Relaxed structures: HfO2

In HfO2 at 8 GPa, every Hf atom was replaced by Ti or Zr. Each began in the structure of HfO2, and the atoms and the lattice relaxed at 8 GPa within its symmetry.

HfO2 (P42/nmc), at 8 GPa, relaxed in PBEsol (GPAW) (doubtful):
{"group": "P4_2/nmc", "origin": 2, "cell": {"a": 3.536, "c": 5.058}, "sites": [["Hf", "2b", 0.25, 0.75, 0.75], ["O", "4d", 0.25, 0.25, 0.4643]]}

TiO2 (P42/nmc), at 8 GPa, relaxed in PBEsol (GPAW):
{"group": "P4_2/nmc", "origin": 2, "cell": {"a": 3.34, "c": 4.978}, "sites": [["O", "4d", 0.25, 0.25, 0.4273], ["Ti", "2b", 0.25, 0.75, 0.75]]}

ZrO2 (P42/nmc), at 8 GPa, relaxed in PBEsol (GPAW) (doubtful):
{"group": "P4_2/nmc", "origin": 2, "cell": {"a": 3.54, "c": 5.074}, "sites": [["O", "4d", 0.25, 0.25, 0.4602], ["Zr", "2b", 0.25, 0.75, 0.75]]}
